Relaxed structures: V6SnSb

In V6SnSb, every Sn atom was replaced by Zn, Ga or In. Each began in the structure of V6SnSb, and the atoms and the lattice relaxed within its symmetry.

V6SnSb (Pm-3), relaxed in SOGGA11 (VASP):
{"group": "Pm-3", "cell": {"a": 5.03}, "sites": [["Sb", "1b", 0.5, 0.5, 0.5], ["Sn", "1a", 0, 0, 0], ["V", "6f", 0, 0.5, 0.2541]]}

V6SnSb (Pm-3), relaxed in r2SCAN+SOC (our DFT code):
{"group": "Pm-3", "cell": {"a": 4.92}, "sites": [["Sb", "1b", 0.5, 0.5, 0.5], ["Sn", "1a", 0, 0, 0], ["V", "6f", 0, 0.5, 0.254]]}

V6SnSb (Pm-3), relaxed in HSEsol+SOC (our DFT code):
{"group": "Pm-3", "cell": {"a": 4.853}, "sites": [["Sb", "1b", 0.5, 0.5, 0.5], ["Sn", "1a", 0, 0, 0], ["V", "6f", 0, 0.5, 0.2509]]}

V6ZnSb (Pm-3), relaxed in PBEsol (our DFT code):
{"group": "Pm-3", "cell": {"a": 4.801}, "sites": [["Sb", "1b", 0.5, 0.5, 0.5], ["V", "6f", 0, 0.5, 0.2435], ["Zn", "1a", 0, 0, 0]]}

V6ZnSb (Pm-3), relaxed in SOGGA11 (VASP):
{"group": "Pm-3", "cell": {"a": 4.954}, "sites": [["Sb", "1b", 0.5, 0.5, 0.5], ["V", "6f", 0, 0.5, 0.2446], ["Zn", "1a", 0, 0, 0]]}

V6ZnSb (Pm-3), relaxed in r2SCAN+SOC (our DFT code):
{"group": "Pm-3", "cell": {"a": 4.835}, "sites": [["Sb", "1b", 0.5, 0.5, 0.5], ["V", "6f", 0, 0.5, 0.2436], ["Zn", "1a", 0, 0, 0]]}

V6ZnSb (Pm-3), relaxed in HSE06 (our DFT code):
{"group": "Pm-3", "cell": {"a": 4.817}, "sites": [["Sb", "1b", 0.5, 0.5, 0.5], ["V", "6f", 0, 0.5, 0.2463], ["Zn", "1a", 0, 0, 0]]}

V6ZnSb (Pm-3), relaxed in HSEsol+SOC (our DFT code):
{"group": "Pm-3", "cell": {"a": 4.773}, "sites": [["Sb", "1b", 0.5, 0.5, 0.5], ["V", "6f", 0, 0.5, 0.2457], ["Zn", "1a", 0, 0, 0]]}

V6GaSb (Pm-3), relaxed in r2SCAN (our DFT code):
{"group": "Pm-3", "cell": {"a": 4.841}, "sites": [["Ga", "1a", 0, 0, 0], ["Sb", "1b", 0.5, 0.5, 0.5], ["V", "6f", 0, 0.5, 0.2436]]}

V6GaSb (Pm-3), relaxed in PBEsol (our DFT code):
{"group": "Pm-3", "cell": {"a": 4.807}, "sites": [["Ga", "1a", 0, 0, 0], ["Sb", "1b", 0.5, 0.5, 0.5], ["V", "6f", 0, 0.5, 0.2413]]}

V6GaSb (Pm-3), relaxed in SOGGA11 (VASP):
{"group": "Pm-3", "cell": {"a": 4.951}, "sites": [["Ga", "1a", 0, 0, 0], ["Sb", "1b", 0.5, 0.5, 0.5], ["V", "6f", 0, 0.5, 0.2435]]}

V6GaSb (Pm-3), relaxed in r2SCAN+SOC (our DFT code):
{"group": "Pm-3", "cell": {"a": 4.84}, "sites": [["Ga", "1a", 0, 0, 0], ["Sb", "1b", 0.5, 0.5, 0.5], ["V", "6f", 0, 0.5, 0.2436]]}

V6GaSb (Pm-3), relaxed in HSE06 (our DFT code):
{"group": "Pm-3", "cell": {"a": 4.82}, "sites": [["Ga", "1a", 0, 0, 0], ["Sb", "1b", 0.5, 0.5, 0.5], ["V", "6f", 0, 0.5, 0.2455]]}

V6GaSb (Pm-3), relaxed in HSEsol+SOC (our DFT code):
{"group": "Pm-3", "cell": {"a": 4.779}, "sites": [["Ga", "1a", 0, 0, 0], ["Sb", "1b", 0.5, 0.5, 0.5], ["V", "6f", 0, 0.5, 0.2457]]}

V6InSb (Pm-3), relaxed in PBEsol (our DFT code):
{"group": "Pm-3", "cell": {"a": 4.891}, "sites": [["In", "1a", 0, 0, 0], ["Sb", "1b", 0.5, 0.5, 0.5], ["V", "6f", 0, 0.5, 0.2573]]}

V6InSb (Pm-3), relaxed in SOGGA11 (VASP):
{"group": "Pm-3", "cell": {"a": 5.039}, "sites": [["In", "1a", 0, 0, 0], ["Sb", "1b", 0.5, 0.5, 0.5], ["V", "6f", 0, 0.5, 0.2553]]}

V6InSb (Pm-3), relaxed in r2SCAN+SOC (our DFT code):
{"group": "Pm-3", "cell": {"a": 4.926}, "sites": [["In", "1a", 0, 0, 0], ["Sb", "1b", 0.5, 0.5, 0.5], ["V", "6f", 0, 0.5, 0.2549]]}

V6InSb (Pm-3), relaxed in HSE06 (our DFT code):
{"group": "Pm-3", "cell": {"a": 4.902}, "sites": [["In", "1a", 0, 0, 0], ["Sb", "1b", 0.5, 0.5, 0.5], ["V", "6f", 0, 0.5, 0.2523]]}

V6InSb (Pm-3), relaxed in HSEsol+SOC (our DFT code):
{"group": "Pm-3", "cell": {"a": 4.859}, "sites": [["In", "1a", 0, 0, 0], ["Sb", "1b", 0.5, 0.5, 0.5], ["V", "6f", 0, 0.5, 0.2525]]}

V6GaSb (Pm-3), held on the lattice of V6SnSb, relaxed in r2SCAN (our DFT code):
{"group": "Pm-3", "cell": {"a": 4.92}, "sites": [["Ga", "1a", 0, 0, 0], ["Sb", "1b", 0.5, 0.5, 0.5], ["V", "6f", 0, 0.5, 0.2434]]}

V6GaSb (Pm-3), held on the lattice of V6SnSb, relaxed in PBEsol (our DFT code):
{"group": "Pm-3", "cell": {"a": 4.886}, "sites": [["Ga", "1a", 0, 0, 0], ["Sb", "1b", 0.5, 0.5, 0.5], ["V", "6f", 0, 0.5, 0.2413]]}

V6GaSb (Pm-3), held on the lattice of V6SnSb, relaxed in SOGGA11 (VASP):
{"group": "Pm-3", "cell": {"a": 5.029}, "sites": [["Ga", "1a", 0, 0, 0], ["Sb", "1b", 0.5, 0.5, 0.5], ["V", "6f", 0, 0.5, 0.2432]]}

V6GaSb (Pm-3), held on the lattice of V6SnSb, relaxed in r2SCAN+SOC (our DFT code):
{"group": "Pm-3", "cell": {"a": 4.92}, "sites": [["Ga", "1a", 0, 0, 0], ["Sb", "1b", 0.5, 0.5, 0.5], ["V", "6f", 0, 0.5, 0.2434]]}

V6GaSb (Pm-3), held on the lattice of V6SnSb, relaxed in HSE06 (our DFT code):
{"group": "Pm-3", "cell": {"a": 4.893}, "sites": [["Ga", "1a", 0, 0, 0], ["Sb", "1b", 0.5, 0.5, 0.5], ["V", "6f", 0, 0.5, 0.2451]]}

V6GaSb (Pm-3), held on the lattice of V6SnSb, relaxed in HSEsol+SOC (our DFT code):
{"group": "Pm-3", "cell": {"a": 4.852}, "sites": [["Ga", "1a", 0, 0, 0], ["Sb", "1b", 0.5, 0.5, 0.5], ["V", "6f", 0, 0.5, 0.2453]]}
